Relaxed structures: YNbPd

The outermost plane of Pd on both faces of a (110) film of YNbPd was replaced by Ni, Ag or Au. The film has 12 atoms in its cell. They relaxed, at the in-plane lattice that an earlier step gave it.

A (110) film of YNbPd, about 9 Å thick, relaxed in PBEsol (VASP):
12
Lattice="6.1929 -0.0004 0 -1.6827 4.2442 0 0 0 19.8476" pbc="T T F"
Y 2.155 0.855 6.03
Pd 4.788 1.898 6.253
Nb 3.21 3.728 7.318
Y 0.537 2.669 8.242
Nb 3.478 1.379 9.029
Pd 0.204 0.081 9.164
Pd -0.637 2.203 10.684
Nb 2.637 3.501 10.819
Y 1.379 0.547 11.606
Nb 4.051 1.606 12.529
Pd 3.946 4.02 13.594
Y 1.314 2.977 13.817

A (110) film of YNbPd, about 9 Å thick, with Ni for the outermost Pd, relaxed in PBEsol (VASP):
12
Lattice="6.1929 -0.0004 0 -1.6827 4.2442 0 0 0 20.7918" pbc="T T F"
Y 1.777 0.704 6.729
Ni 4.854 1.925 7.21
Nb 3.145 3.702 7.518
Y 0.788 2.768 9.066
Pd 0.15 0.06 9.433
Nb 3.658 1.45 9.364
Pd -0.691 2.182 11.359
Nb 2.817 3.572 11.428
Y 1.629 0.646 11.726
Nb 3.986 1.58 13.273
Ni 4.013 4.047 13.582
Y 0.936 2.827 14.062

A (110) film of YNbPd, about 9 Å thick, with Ag for the outermost Pd, relaxed in PBEsol (VASP):
12
Lattice="6.1929 -0.0004 0 -1.6827 4.2442 0 0 0 20.7918" pbc="T T F"
Y 1.951 0.773 6.631
Ag 5.011 1.987 6.609
Nb 3.082 3.677 7.703
Y 0.634 2.707 8.942
Nb 3.55 1.407 9.411
Pd 0.145 0.057 9.524
Pd -0.696 2.18 11.268
Nb 2.708 3.529 11.38
Y 1.475 0.585 11.85
Nb 3.923 1.555 13.089
Y 1.11 2.896 14.161
Ag 4.17 4.109 14.183

A (110) film of YNbPd, about 9 Å thick, with Au for the outermost Pd, relaxed in PBEsol (VASP):
12
Lattice="6.1929 -0.0004 0 -1.6827 4.2442 0 0 0 20.7918" pbc="T T F"
Y 2 0.793 6.567
Au 4.965 1.968 6.647
Nb 3.151 3.705 7.724
Y 0.591 2.69 8.838
Nb 3.503 1.389 9.464
Pd 0.162 0.064 9.584
Pd -0.679 2.186 11.208
Nb 2.662 3.511 11.328
Y 1.433 0.568 11.954
Nb 3.992 1.583 13.068
Au 4.123 4.09 14.144
Y 1.158 2.915 14.225
